Relaxed structures from a DFT study of P on F's site in MgF2 (P42/mnm)

They can include metastable forms and reference structures, such as a clean host or a free molecule. Learned potentials proposed many of the starting structures, and made any amorphous part.

A periodic cell (F51Mg26P, charge -2), relaxed in r2SCAN:
78
Lattice="9.2388 0 -3.0447 0 4.6194 -9.1341 4.6194 9.2388 0" pbc="T T T"
Mg 7.092 6.914 -10.708
F 8.358 10.15 -10.619
Mg 11.485 11.47 -10.598
F 10.136 12.952 -10.637
F 7.904 5.107 -10.462
F 10.534 8.766 -10.387
Mg 9.238 4.592 -9.171
Mg 4.612 4.681 -9.137
F 10.631 6.029 -9.065
F 5.96 6.115 -9.107
F 3.354 7.801 -9.109
F 7.944 7.813 -9.121
Mg 4.643 9.229 -9.125
Mg 9.265 9.307 -9.083
F 6.042 10.628 -9.141
F 12.559 12.283 -9.062
F 7.864 12.45 -9.123
F 10.523 10.823 -8.997
F 5.594 3.814 -7.616
F 3.66 5.519 -7.604
F 8.277 5.477 -7.641
Mg 6.943 6.936 -7.63
Mg 2.262 7.024 -7.602
F 5.618 8.392 -7.581
F 10.254 8.422 -7.601
F 3.718 10.107 -7.584
F 8.292 10.117 -7.567
F 12.911 10.066 -7.596
Mg 6.926 11.543 -7.623
F 5.483 12.861 -7.621
Mg 11.571 11.573 -7.542
F 10.523 6.199 -6.218
F 3.233 3.21 -6.137
F 7.955 3.191 -6.075
Mg 4.619 4.637 -6.106
Mg 9.28 4.675 -6.146
F 6.018 6.06 -6.089
F 3.363 7.752 -6.067
F 7.903 7.814 -6.109
Mg 4.648 9.237 -6.065
Mg 9.31 9.239 -6.073
F 6.027 10.647 -6.085
F 10.589 10.729 -6.087
F 10.567 4.166 -4.838
F 12.534 9.711 -4.772
F 5.538 3.674 -4.689
Mg 2.358 2.314 -4.593
F 0.973 3.741 -4.605
F 3.719 5.451 -4.551
F 8.369 5.525 -4.607
Mg 11.512 6.8 -4.614
Mg 2.373 6.928 -4.594
Mg 6.986 6.917 -4.573
F 5.602 8.339 -4.568
F 10.161 8.303 -4.552
F 8.34 10.108 -4.587
Mg 7.122 2.286 -4.494
F 1.407 1.4 -3.157
P 9.715 1.994 -3.071
F 3.361 3.131 -3.11
Mg 4.774 4.52 -3.057
F 6.039 6.04 -3.067
F 3.339 7.653 -3.086
Mg 13.639 9.034 -3.057
F 6.025 1.426 -3.045
F 7.373 3.661 -3.042
Mg 9.312 4.475 -3.045
F 10.546 6.048 -3.033
F 12.422 7.591 -3.042
F 7.869 7.838 -3.044
Mg 4.639 9.199 -3.021
Mg 9.27 9.254 -3.037
Mg 2.297 2.415 -1.559
F 3.753 5.461 -1.561
F 3.68 0.903 -1.541
Mg 6.965 6.913 -1.532
F 5.513 8.24 -1.521
F 5.546 3.669 -1.432

A periodic cell (F51Mg26P, atomic moments summing to 1 μB), relaxed in r2SCAN:
78
Lattice="9.2388 0 -3.0447 0 4.6194 -9.1341 4.6194 9.2388 0" pbc="T T T"
Mg 6.905 6.906 -10.66
F 8.321 10.13 -10.653
F 8.109 5.351 -10.617
F 10.236 8.427 -10.602
Mg 11.439 11.445 -10.597
F 10.112 12.926 -10.637
Mg 9.232 4.617 -9.165
F 10.671 6.055 -9.168
F 7.855 7.808 -9.159
Mg 4.619 4.672 -9.13
P 1.248 5.942 -9.137
F 5.985 6.077 -9.115
F 3.387 7.974 -9.14
Mg 9.21 9.228 -9.115
Mg 4.717 9.336 -9.13
F 10.595 10.617 -9.057
F 6.089 10.668 -9.135
F 12.424 12.413 -9.125
F 7.828 12.526 -9.134
F 5.537 3.734 -7.618
F 8.308 5.512 -7.638
F 3.807 5.632 -7.568
Mg 6.936 6.939 -7.612
Mg 11.541 6.926 -7.61
F 10.132 8.32 -7.607
F 5.573 8.38 -7.585
F 3.708 10.135 -7.576
F 8.31 10.152 -7.611
F 12.986 10.183 -7.572
Mg 6.954 11.589 -7.608
Mg 11.549 11.554 -7.593
F 5.38 12.766 -7.579
Mg 2.554 7.174 -7.528
F 10.593 5.991 -6.157
F 7.857 3.185 -6.064
F 3.228 3.27 -6.108
Mg 4.657 4.64 -6.086
Mg 9.208 4.603 -6.121
F 6.053 6.041 -6.079
F 7.86 7.84 -6.099
Mg 9.238 9.248 -6.094
F 6.081 10.646 -6.088
F 10.591 10.671 -6.105
F 3.301 7.927 -5.954
Mg 4.687 9.304 -6.044
Mg 2.322 2.325 -4.588
Mg 6.913 2.278 -4.573
F 0.903 3.708 -4.596
F 5.589 3.742 -4.583
F 10.241 3.808 -4.63
F 8.325 5.505 -4.575
F 3.752 5.574 -4.585
Mg 11.445 6.818 -4.618
Mg 6.968 6.951 -4.57
F 10.12 8.297 -4.582
F 12.738 9.969 -4.613
F 8.339 10.158 -4.572
F 5.585 8.369 -4.535
F 3.315 3.306 -3.188
F 5.996 1.408 -3.058
Mg 4.697 4.691 -3.08
F 6.09 6.029 -3.061
Mg 9.254 9.233 -3.055
F 1.45 1.449 -3.021
F 7.871 3.152 -3.047
Mg 9.228 4.558 -3.05
F 10.55 5.959 -3.042
F 12.255 7.601 -3.041
F 3.188 7.796 -3.04
F 7.849 7.868 -3.034
Mg 13.524 8.905 -3.048
Mg 4.629 9.236 -3.015
F 3.808 1.004 -1.564
Mg 2.556 2.551 -1.618
F 3.715 5.516 -1.553
F 5.392 8.143 -1.556
F 5.576 3.757 -1.549
Mg 6.963 6.952 -1.53

A periodic cell (F51Mg26P, charge +2), relaxed in r2SCAN:
78
Lattice="9.2388 0 -3.0447 0 4.6194 -9.1341 4.6194 9.2388 0" pbc="T T T"
F 8.306 5.494 -10.695
Mg 6.986 6.911 -10.654
F 10.134 8.245 -10.716
F 10.239 12.889 -10.672
F 8.285 10.131 -10.586
Mg 11.551 11.475 -10.618
Mg 9.248 4.59 -9.167
F 10.637 6.028 -9.16
F 5.896 6.102 -9.186
F 7.821 7.832 -9.156
Mg 4.72 4.488 -9.117
Mg 9.224 9.218 -9.097
F 10.623 10.597 -9.112
F 6.026 10.75 -9.148
F 7.898 12.438 -9.119
F 12.464 12.437 -9.119
Mg 4.693 9.429 -9.008
F 3.427 7.937 -8.864
F 0.938 3.788 -7.694
F 3.666 5.529 -7.694
F 8.268 5.532 -7.696
F 5.585 3.735 -7.577
Mg 11.461 6.876 -7.569
Mg 6.909 6.969 -7.616
F 10.116 8.295 -7.59
F 5.616 8.442 -7.555
F 8.284 10.131 -7.602
F 12.933 10.137 -7.553
Mg 11.536 11.517 -7.598
Mg 6.953 11.589 -7.605
F 3.747 10.185 -7.5
Mg 2.451 7.05 -7.427
Mg 9.088 4.645 -6.173
F 7.818 3.173 -6.065
F 3.247 3.26 -6.112
Mg 4.621 4.659 -6.119
F 10.583 5.896 -6.058
F 5.983 6.078 -6.102
F 7.849 7.811 -6.079
Mg 9.19 9.239 -6.085
F 10.539 10.663 -6.095
Mg 4.68 9.28 -6.009
F 6.029 10.717 -6.049
F 3.263 7.886 -5.931
Mg 6.813 2.306 -4.575
Mg 2.37 2.384 -4.602
F 5.548 3.802 -4.574
F 8.302 5.487 -4.573
F 3.675 5.557 -4.624
Mg 6.93 6.947 -4.572
F 10.166 8.283 -4.615
F 12.667 9.975 -4.597
F 9.927 3.519 -4.513
F 0.898 3.705 -4.54
Mg 11.478 6.812 -4.546
F 5.576 8.395 -4.475
F 8.275 10.116 -4.495
F 3.354 3.259 -3.156
F 7.774 3.21 -3.05
Mg 4.633 4.786 -3.125
F 12.441 7.691 -3.053
F 7.911 7.759 -3.054
Mg 9.316 9.101 -3.088
Mg 13.693 9.155 -3.087
F 5.893 1.459 -2.982
Mg 9.098 4.669 -2.97
F 10.605 5.913 -3.021
F 6.03 6.08 -3.01
F 3.189 7.658 -3.008
Mg 4.429 9.099 -3.037
F 1.126 1.495 -2.834
F 3.81 0.672 -1.538
F 5.412 3.654 -1.497
F 3.684 5.431 -1.49
Mg 6.968 6.995 -1.51
F 5.535 8.398 -1.535
Mg 3.799 2.539 -1.443
P 1.379 1.982 -1.228

A periodic cell (F51Mg26P, charge -1, atomic moments summing to 0.5 μB), relaxed in r2SCAN:
78
Lattice="9.2388 0 -3.0447 0 4.6194 -9.1341 4.6194 9.2388 0" pbc="T T T"
Mg 6.925 6.922 -10.663
F 8.347 10.128 -10.641
Mg 11.47 11.457 -10.607
F 10.146 12.943 -10.641
F 7.997 5.26 -10.51
F 10.432 8.617 -10.411
Mg 9.229 4.604 -9.162
F 7.904 7.806 -9.15
Mg 4.623 4.645 -9.131
F 5.946 6.103 -9.102
F 10.632 6.058 -9.14
F 3.424 7.85 -9.109
Mg 4.671 9.294 -9.12
Mg 9.233 9.29 -9.086
F 6.044 10.664 -9.138
F 12.503 12.346 -9.097
F 7.864 12.456 -9.126
F 10.549 10.754 -9.022
F 5.584 3.781 -7.608
F 3.711 5.532 -7.599
F 8.278 5.489 -7.64
Mg 6.939 6.94 -7.62
Mg 2.436 7.055 -7.583
F 5.622 8.406 -7.585
F 10.202 8.393 -7.598
F 3.705 10.113 -7.574
F 8.279 10.124 -7.577
F 12.939 10.107 -7.597
Mg 6.931 11.567 -7.611
Mg 11.57 11.564 -7.564
F 5.46 12.863 -7.611
F 10.541 6.137 -6.199
F 3.231 3.225 -6.116
F 7.923 3.175 -6.053
Mg 4.624 4.636 -6.098
Mg 9.249 4.655 -6.143
F 6.018 6.056 -6.086
F 7.893 7.807 -6.101
Mg 9.266 9.239 -6.078
Mg 4.673 9.256 -6.059
F 6.029 10.662 -6.079
F 10.567 10.714 -6.099
F 3.369 7.795 -6.029
F 10.481 4.025 -4.827
F 12.615 9.846 -4.733
Mg 2.332 2.316 -4.578
F 0.946 3.737 -4.607
F 5.535 3.711 -4.648
F 3.706 5.496 -4.567
F 8.355 5.492 -4.584
Mg 11.482 6.818 -4.611
Mg 2.332 6.939 -4.591
Mg 6.983 6.911 -4.57
F 10.154 8.309 -4.565
F 5.611 8.354 -4.553
F 8.319 10.113 -4.574
Mg 6.955 2.292 -4.542
F 1.41 1.435 -3.062
P 9.881 1.907 -3.078
F 3.371 3.173 -3.138
Mg 4.713 4.606 -3.068
F 6.048 6.031 -3.063
F 3.278 7.714 -3.07
Mg 13.639 8.99 -3.061
F 5.988 1.407 -3.046
F 7.486 3.486 -3.032
Mg 9.301 4.445 -3.048
F 10.562 5.986 -3.038
F 12.372 7.62 -3.041
F 7.869 7.828 -3.041
Mg 4.634 9.206 -3.033
Mg 9.255 9.226 -3.045
Mg 2.474 2.455 -1.565
F 3.715 5.486 -1.554
F 3.731 0.914 -1.54
F 5.528 3.727 -1.476
Mg 6.97 6.918 -1.533
F 5.49 8.231 -1.536

A periodic cell (F51Mg26P, charge +1, atomic moments summing to 0.5 μB), relaxed in r2SCAN:
78
Lattice="9.2388 0 -3.0447 0 4.6194 -9.1341 4.6194 9.2388 0" pbc="T T T"
F 8.647 5.841 -10.74
Mg 6.891 7.038 -10.681
F 10.201 8.378 -10.633
F 8.373 10.115 -10.62
Mg 11.439 11.531 -10.623
F 10.061 12.946 -10.641
F 6.058 6.032 -9.194
F 7.841 7.862 -9.157
F 5.919 10.804 -9.15
Mg 4.913 12.533 -9.172
F 12.384 12.563 -9.18
Mg 9.294 4.592 -9.061
Mg 4.61 4.661 -9.128
F 10.696 6.006 -9.097
F 3.2 7.854 -9.131
Mg 4.584 9.238 -9.127
Mg 9.291 9.202 -9.11
F 10.633 10.642 -9.099
F 7.761 12.489 -9.121
P 0.683 5.683 -8.922
F 12.981 10.23 -7.656
F 5.49 3.731 -7.635
F 3.725 5.582 -7.613
F 8.344 5.561 -7.648
Mg 6.94 6.953 -7.634
F 10.167 8.314 -7.593
F 5.528 8.363 -7.646
F 8.351 10.108 -7.642
F 3.729 10.215 -7.619
Mg 11.546 11.595 -7.613
Mg 2.401 7.033 -7.517
Mg 7.079 11.503 -7.51
F 5.492 12.639 -7.331
F 7.783 3.303 -6.112
Mg 9.203 4.649 -6.095
Mg 4.648 4.65 -6.082
F 6.034 6.044 -6.128
F 10.629 6.01 -6.114
F 7.842 7.864 -6.116
Mg 9.252 9.245 -6.082
Mg 4.665 9.281 -6.079
F 10.566 10.701 -6.139
F 3.259 3.248 -6.043
F 3.253 7.911 -6.035
F 6.15 10.55 -6.046
F 12.806 10.194 -4.781
Mg 6.881 2.327 -4.606
F 5.525 3.739 -4.56
F 10.165 3.772 -4.595
F 3.756 5.589 -4.569
F 8.346 5.565 -4.576
Mg 11.438 6.92 -4.588
Mg 6.936 6.956 -4.604
F 5.526 8.335 -4.571
F 10.134 8.361 -4.565
F 8.362 10.189 -4.55
Mg 2.331 2.316 -4.538
F 0.902 3.678 -4.516
Mg 2.339 6.947 -4.539
F 3.259 3.293 -3.067
F 7.817 3.258 -3.071
Mg 9.234 4.611 -3.06
Mg 4.647 4.694 -3.058
F 6.131 5.96 -3.079
F 7.911 7.85 -3.11
Mg 4.588 9.276 -3.07
F 1.43 1.419 -3
F 6.023 1.433 -3.001
F 10.596 6.001 -3.036
F 3.198 7.837 -3.017
F 12.31 7.785 -3.02
Mg 9.242 9.288 -3.039
F 5.591 8.127 -1.793
Mg 2.351 2.457 -1.589
Mg 7.102 6.901 -1.635
F 3.631 0.946 -1.478
F 5.511 3.785 -1.503
F 3.723 5.611 -1.493

A periodic cell (F51Mg26P, charge +3, atomic moments summing to 0.6 μB), relaxed in r2SCAN:
78
Lattice="9.2388 0 -3.0447 0 4.6194 -9.1341 4.6194 9.2388 0" pbc="T T T"
F 8.385 5.499 -10.659
Mg 6.879 6.864 -10.68
F 9.847 8.181 -10.66
Mg 11.579 8.891 -10.677
F 8.328 10.199 -10.658
Mg 11.477 11.629 -10.681
F 10.052 12.878 -10.735
F 10.755 10.324 -9.33
Mg 4.674 4.532 -9.222
F 7.694 7.83 -9.15
F 3.17 8.003 -9.182
Mg 4.806 9.245 -9.221
Mg 9.088 4.45 -9.107
F 5.994 5.936 -9.133
Mg 9.037 9.2 -9.105
F 6.102 10.645 -9.149
F 12.303 12.4 -9.136
F 7.812 12.524 -9.123
P 2.032 6.079 -7.786
F 8.356 5.522 -7.664
F 10.1 8.229 -7.692
F 5.47 3.635 -7.649
F 3.547 5.492 -7.61
Mg 6.911 6.88 -7.62
F 5.484 8.287 -7.629
F 3.77 10.156 -7.636
F 8.392 10.187 -7.592
F 13.013 10.156 -7.629
Mg 6.974 11.542 -7.624
Mg 11.539 11.453 -7.579
F 5.45 12.875 -7.614
F 1.535 5.817 -6.258
F 10.7 5.955 -6.165
F 7.8 3.203 -6.102
F 3.201 3.297 -6.137
Mg 9.237 4.583 -6.121
F 6.005 5.971 -6.127
F 7.782 7.848 -6.131
F 3.171 7.999 -6.113
Mg 9.246 9.16 -6.093
F 10.684 10.522 -6.093
F 6.079 10.642 -6.127
Mg 4.736 4.502 -6.02
Mg 4.792 9.232 -6.034
Mg 6.921 2.235 -4.568
Mg 2.339 2.322 -4.625
F 0.872 3.662 -4.614
F 3.77 5.599 -4.649
F 8.362 5.563 -4.629
Mg 11.518 6.839 -4.613
Mg 6.932 6.925 -4.592
F 10.083 8.191 -4.56
F 8.357 10.17 -4.615
F 8.429 0.954 -4.5
F 5.549 3.64 -4.533
F 10.105 3.65 -4.52
Mg 2.426 7.03 -4.515
F 5.531 8.298 -4.521
F 3.233 3.337 -3.186
F 7.742 3.184 -3.051
Mg 9.016 4.602 -3.095
Mg 4.662 4.67 -3.085
F 6.073 6.005 -3.05
F 12.338 7.752 -3.076
F 7.798 7.873 -3.067
Mg 13.692 9.062 -3.06
Mg 9.173 9.244 -3.098
F 6.037 1.276 -3.046
F 1.472 1.44 -3.045
F 3.234 7.892 -2.978
Mg 4.674 9.287 -3.018
F 10.749 5.694 -2.881
Mg 2.436 2.5 -1.691
F 5.484 3.63 -1.589
F 3.759 5.539 -1.527
Mg 6.935 6.982 -1.547
F 5.555 8.385 -1.457
F 3.656 0.974 -1.447

A periodic cell (F51Mg26P, charge +4), relaxed in r2SCAN:
78
Lattice="9.2388 0 -3.0447 0 4.6194 -9.1341 4.6194 9.2388 0" pbc="T T T"
P 10.226 6.422 -10.883
F 10.159 12.96 -10.655
F 8.693 5.922 -10.623
Mg 6.696 7.134 -10.643
F 10.039 7.989 -10.593
F 8.308 10.029 -10.63
Mg 11.362 11.431 -10.641
F 10.634 6.058 -9.373
Mg 4.62 4.483 -9.158
F 7.839 7.819 -9.172
Mg 4.514 9.49 -9.187
F 5.751 11.043 -9.173
F 7.896 12.324 -9.156
F 12.373 12.331 -9.177
F 3.351 7.801 -9.093
F 10.542 10.582 -9.089
Mg 9.247 4.172 -8.999
F 5.814 6.209 -9
Mg 9.125 9.302 -9.006
F 0.907 3.914 -7.674
F 8.39 5.388 -7.745
F 10.167 8.306 -7.659
F 5.553 8.51 -7.661
F 5.596 3.722 -7.615
F 3.625 5.306 -7.634
Mg 7.181 6.884 -7.624
Mg 4.332 7.027 -7.6
F 3.6 10.131 -7.594
F 12.903 10.155 -7.565
Mg 11.499 11.498 -7.558
Mg 6.972 11.59 -7.603
F 8.21 10.095 -7.529
F 5.8 6.216 -6.327
F 10.623 6.061 -6.193
F 7.926 3.127 -6.072
F 3.263 3.179 -6.09
Mg 4.683 4.48 -6.05
Mg 9.297 4.572 -6.086
F 3.393 7.833 -6.114
F 7.894 7.803 -6.12
F 5.881 10.905 -6.12
Mg 9.266 9.224 -6.049
Mg 4.615 9.449 -6.046
F 10.643 10.619 -6.031
F 8.205 5.521 -4.753
F 3.723 5.564 -4.662
Mg 11.39 6.882 -4.593
Mg 6.904 7.038 -4.608
F 10.168 8.358 -4.552
F 5.593 8.489 -4.619
F 8.312 10.099 -4.555
Mg 6.999 2.221 -4.526
Mg 2.411 2.295 -4.547
F 1.071 3.728 -4.487
F 5.642 3.736 -4.539
F 10.162 3.694 -4.457
Mg 2.493 7.093 -4.484
F 8.515 0.8 -4.332
Mg 9.012 4.744 -3.198
F 3.361 3.247 -3.087
Mg 4.631 4.726 -3.104
F 6.041 6.079 -3.112
F 7.988 7.734 -3.105
F 1.441 1.53 -3.001
F 7.853 3.2 -2.989
F 10.502 5.934 -3.045
F 12.3 7.667 -3
Mg 9.241 9.249 -3.035
Mg 4.695 9.364 -3.049
F 6.039 1.41 -2.946
F 3.311 7.899 -2.918
F 5.817 8.412 -1.739
Mg 2.471 2.453 -1.592
F 3.592 5.566 -1.599
Mg 7.041 6.908 -1.618
F 3.666 0.892 -1.452
F 5.517 3.973 -1.475
Mg 4.666 8.477 -0.291

A periodic cell (F51Mg26P, charge +3, atomic moments summing to 0.6 μB), relaxed in r2SCAN:
78
Lattice="9.2388 0 -3.0447 0 4.6194 -9.1341 4.6194 9.2388 0" pbc="T T T"
Mg 6.814 6.944 -10.667
F 8.286 10.079 -10.664
Mg 11.433 11.421 -10.668
F 10.183 12.943 -10.699
F 8.163 5.42 -10.602
F 10.099 8.162 -10.641
F 10.412 6.152 -9.298
Mg 4.647 4.44 -9.18
F 3.397 7.785 -9.175
F 7.863 7.781 -9.192
Mg 4.601 9.431 -9.218
F 12.414 12.267 -9.161
Mg 9.08 4.406 -9.119
F 10.55 10.576 -9.124
F 5.964 10.757 -9.135
F 7.912 12.326 -9.149
F 5.776 6.169 -8.974
Mg 9.095 9.314 -9.045
P 1.416 6.644 -7.785
F 8.293 5.435 -7.657
F 10.145 8.318 -7.653
F 5.604 3.697 -7.626
F 0.94 3.857 -7.636
F 3.632 5.244 -7.626
Mg 7.126 6.948 -7.619
Mg 4.319 6.978 -7.626
F 5.562 8.425 -7.638
F 3.626 10.054 -7.623
Mg 11.517 11.472 -7.576
Mg 6.926 11.584 -7.615
F 8.217 10.089 -7.536
F 12.891 10.1 -7.539
F 5.773 6.185 -6.303
F 10.614 6.024 -6.173
F 3.262 3.138 -6.092
F 7.881 3.153 -6.091
Mg 4.661 4.448 -6.063
Mg 9.264 4.559 -6.117
F 3.38 7.785 -6.115
F 7.86 7.802 -6.08
Mg 9.236 9.229 -6.053
F 10.587 10.647 -6.053
F 5.925 10.768 -6.124
Mg 4.601 9.404 -6.024
F 3.691 5.529 -4.668
F 8.21 5.503 -4.701
Mg 2.313 2.29 -4.599
Mg 6.931 2.29 -4.557
F 0.943 3.732 -4.617
F 5.638 3.783 -4.55
Mg 11.452 6.875 -4.591
Mg 6.886 6.993 -4.577
F 10.142 8.316 -4.559
F 5.551 8.423 -4.573
F 8.265 10.095 -4.559
F 8.34 0.909 -4.481
F 10.176 3.668 -4.488
Mg 2.423 7.035 -4.507
F 3.302 3.251 -3.171
Mg 9.046 4.697 -3.162
Mg 4.632 4.683 -3.096
F 10.53 5.933 -3.062
F 5.972 6.104 -3.065
Mg 9.208 9.229 -3.059
F 5.949 1.423 -3.036
F 1.415 1.475 -3.01
F 7.862 3.164 -3.005
F 12.399 7.643 -3.033
F 3.267 7.847 -2.965
F 7.857 7.801 -3.043
Mg 13.624 9.057 -3.033
Mg 4.66 9.281 -2.987
Mg 2.487 2.441 -1.666
F 3.615 5.497 -1.598
F 3.658 0.873 -1.456
F 5.532 3.802 -1.526
Mg 6.915 6.957 -1.538
F 5.585 8.444 -1.423

A periodic cell (F51Mg26P, charge +1, atomic moments summing to 0.5 μB), relaxed in r2SCAN:
78
Lattice="9.2388 0 -3.0447 0 4.6194 -9.1341 4.6194 9.2388 0" pbc="T T T"
F 10.181 8.225 -10.675
F 10.241 12.981 -10.67
F 8.355 10.044 -10.646
Mg 11.542 11.458 -10.614
Mg 6.885 7.086 -10.527
F 8.12 5.583 -10.364
P 1.074 5.319 -9.35
Mg 9.28 4.601 -9.097
Mg 4.678 4.657 -9.124
F 5.949 6.143 -9.076
F 10.675 6.057 -9.136
F 3.256 7.838 -9.114
F 7.849 7.89 -9.051
Mg 9.288 9.195 -9.1
Mg 4.649 9.28 -9.099
F 10.626 10.615 -9.119
F 6.04 10.685 -9.141
F 7.94 12.446 -9.12
F 12.464 12.431 -9.142
F 5.591 3.774 -7.616
F 3.768 5.548 -7.58
F 8.343 5.538 -7.583
Mg 6.956 6.939 -7.551
F 10.206 8.349 -7.56
F 5.564 8.359 -7.587
F 3.713 10.108 -7.579
F 8.34 10.123 -7.617
F 12.947 10.169 -7.633
Mg 6.984 11.543 -7.578
Mg 11.55 11.57 -7.629
Mg 2.485 6.992 -7.513
F 0.973 3.597 -7.394
F 3.323 3.197 -6.069
F 7.847 3.252 -6.115
Mg 4.653 4.638 -6.079
Mg 9.247 4.623 -6.085
F 10.629 6.022 -6.09
Mg 4.687 9.265 -6.062
Mg 9.247 9.271 -6.077
F 6.105 10.598 -6.052
F 10.527 10.768 -6.124
F 6.036 6.05 -6.041
F 7.888 7.838 -6.028
F 3.287 7.878 -6.004
F 12.633 10.103 -4.838
Mg 6.861 2.441 -4.656
Mg 2.352 2.336 -4.582
F 10.198 3.708 -4.567
F 3.72 5.561 -4.576
Mg 11.503 6.845 -4.567
F 0.949 3.72 -4.528
F 5.564 3.818 -4.505
F 8.311 5.476 -4.526
Mg 2.334 6.94 -4.533
Mg 6.953 6.931 -4.529
F 5.583 8.361 -4.518
F 10.224 8.362 -4.546
F 8.38 10.159 -4.518
F 1.427 1.443 -3.064
F 3.298 3.271 -3.104
Mg 4.609 9.294 -3.095
Mg 7.94 0.31 -2.993
F 6.192 1.302 -3.02
F 7.871 3.112 -3.04
Mg 9.26 4.554 -3.042
Mg 4.611 4.734 -3.034
F 10.601 5.977 -3.014
F 6 6.133 -2.956
F 12.402 7.704 -3.04
F 3.321 7.769 -2.979
F 7.907 7.795 -3.002
Mg 9.239 9.208 -3.042
F 3.825 0.961 -1.564
Mg 2.463 2.414 -1.602
F 5.528 3.793 -1.536
F 3.671 5.495 -1.482
Mg 7.063 6.874 -1.469
F 5.854 8.639 -1.416

A periodic cell (F51Mg26P, charge +1, atomic moments summing to 0.6 μB), relaxed in r2SCAN:
78
Lattice="9.2388 0 -3.0447 0 4.6194 -9.1341 4.6194 9.2388 0" pbc="T T T"
F 8.251 5.474 -10.664
F 10.218 12.875 -10.674
Mg 6.937 6.898 -10.644
F 10.122 8.345 -10.636
F 8.287 10.175 -10.585
Mg 11.542 11.471 -10.624
Mg 9.24 4.608 -9.164
F 10.621 6.048 -9.161
F 7.809 7.846 -9.16
Mg 4.725 4.514 -9.115
F 5.964 6.059 -9.127
Mg 9.211 9.241 -9.087
F 10.6 10.63 -9.112
F 6.065 10.743 -9.145
F 12.453 12.444 -9.118
F 7.882 12.477 -9.121
Mg 4.735 9.432 -9.007
F 3.484 8.002 -8.827
F 0.917 3.788 -7.692
F 3.674 5.524 -7.678
F 8.297 5.532 -7.654
F 5.566 3.718 -7.575
Mg 11.5 6.913 -7.594
Mg 6.934 6.956 -7.602
F 10.117 8.309 -7.589
F 5.658 8.443 -7.555
F 8.287 10.147 -7.595
F 12.853 10.078 -7.617
Mg 11.541 11.518 -7.601
Mg 6.95 11.611 -7.59
Mg 2.387 7.039 -7.508
F 3.764 10.211 -7.516
Mg 9.158 4.599 -6.154
F 3.225 3.245 -6.073
F 7.833 3.173 -6.074
Mg 4.603 4.644 -6.113
F 10.628 5.902 -6.063
F 6.005 6.039 -6.106
F 7.868 7.808 -6.072
Mg 9.204 9.249 -6.082
F 6.013 10.697 -6.098
F 10.542 10.68 -6.102
F 3.25 7.862 -6.008
Mg 4.665 9.255 -6.029
Mg 2.287 2.305 -4.552
Mg 6.839 2.306 -4.577
F 0.906 3.744 -4.584
F 5.544 3.782 -4.576
F 8.334 5.476 -4.579
F 3.698 5.573 -4.619
Mg 11.516 6.846 -4.57
Mg 6.936 6.921 -4.578
F 10.169 8.278 -4.616
F 12.653 9.973 -4.628
F 5.537 8.297 -4.543
F 8.325 10.126 -4.524
F 9.896 3.436 -4.375
F 5.825 10.644 -3.239
F 3.295 3.297 -3.148
Mg 4.635 4.759 -3.126
F 7.893 7.787 -3.064
Mg 9.314 9.126 -3.095
Mg 4.539 9.201 -3.063
Mg 13.655 9.166 -3.091
F 5.953 1.42 -3.018
F 7.731 3.245 -3.01
Mg 9.105 4.67 -2.952
F 10.617 5.92 -3.048
F 6.063 6.032 -3.009
F 3.223 7.716 -3.03
F 12.424 7.701 -3.044
F 3.898 0.749 -1.538
F 5.352 3.592 -1.504
F 3.722 5.46 -1.491
Mg 6.959 7.018 -1.517
F 5.49 8.331 -1.528
Mg 3.602 2.586 -1.424
P 1.33 1.898 -0.8

A periodic cell (F51Mg26P, charge -1, atomic moments summing to 0.4 μB), relaxed in r2SCAN:
78
Lattice="9.2388 0 -3.0447 0 4.6194 -9.1341 4.6194 9.2388 0" pbc="T T T"
Mg 6.933 6.894 -10.663
F 8.334 10.117 -10.671
F 7.997 5.262 -10.582
Mg 11.48 11.466 -10.597
F 10.144 12.941 -10.637
F 10.338 8.572 -10.539
Mg 9.268 4.648 -9.212
F 7.908 7.798 -9.163
Mg 4.614 4.683 -9.134
P 1.135 6.082 -9.149
F 5.97 6.109 -9.109
F 3.439 7.904 -9.141
Mg 4.711 9.293 -9.128
Mg 9.237 9.263 -9.115
F 6.094 10.632 -9.147
F 12.486 12.38 -9.105
F 7.861 12.486 -9.143
F 10.675 6.054 -9.03
F 10.583 10.696 -9.045
F 8.3 5.5 -7.654
F 5.586 3.764 -7.622
F 3.815 5.594 -7.554
Mg 6.955 6.942 -7.621
F 5.623 8.394 -7.578
F 10.193 8.376 -7.606
F 3.723 10.122 -7.576
F 8.309 10.136 -7.609
F 12.967 10.139 -7.576
Mg 6.952 11.57 -7.63
Mg 11.582 11.566 -7.588
F 5.395 12.733 -7.587
Mg 2.468 7.082 -7.532
Mg 9.244 4.641 -6.153
F 10.588 6.075 -6.165
F 7.91 3.181 -6.061
F 3.263 3.25 -6.14
Mg 4.68 4.64 -6.09
F 6.069 6.047 -6.083
F 7.898 7.825 -6.102
Mg 9.27 9.25 -6.099
F 6.089 10.637 -6.099
F 10.579 10.715 -6.118
F 3.339 7.873 -5.999
Mg 4.692 9.282 -6.044
F 10.341 3.952 -4.713
F 12.628 9.88 -4.664
Mg 2.357 2.342 -4.627
Mg 6.947 2.271 -4.575
F 0.942 3.734 -4.622
F 5.607 3.734 -4.596
F 3.77 5.541 -4.572
F 8.341 5.496 -4.581
Mg 11.488 6.832 -4.612
Mg 6.988 6.936 -4.57
Mg 2.358 6.954 -4.554
F 10.154 8.313 -4.582
F 8.365 10.149 -4.593
F 5.598 8.346 -4.541
F 1.455 1.434 -3.182
F 3.341 3.255 -3.173
F 5.987 1.439 -3.066
F 7.853 3.199 -3.053
Mg 9.324 4.516 -3.061
Mg 4.708 4.651 -3.068
F 6.097 6.006 -3.075
Mg 13.587 8.932 -3.059
Mg 9.275 9.234 -3.057
F 10.558 6.013 -3.044
F 12.33 7.597 -3.041
F 3.253 7.765 -3.046
F 7.873 7.853 -3.042
Mg 4.673 9.258 -2.985
F 3.813 0.967 -1.583
Mg 2.471 2.461 -1.637
F 3.73 5.498 -1.553
F 5.417 8.105 -1.564
F 5.618 3.758 -1.545
Mg 6.974 6.925 -1.541
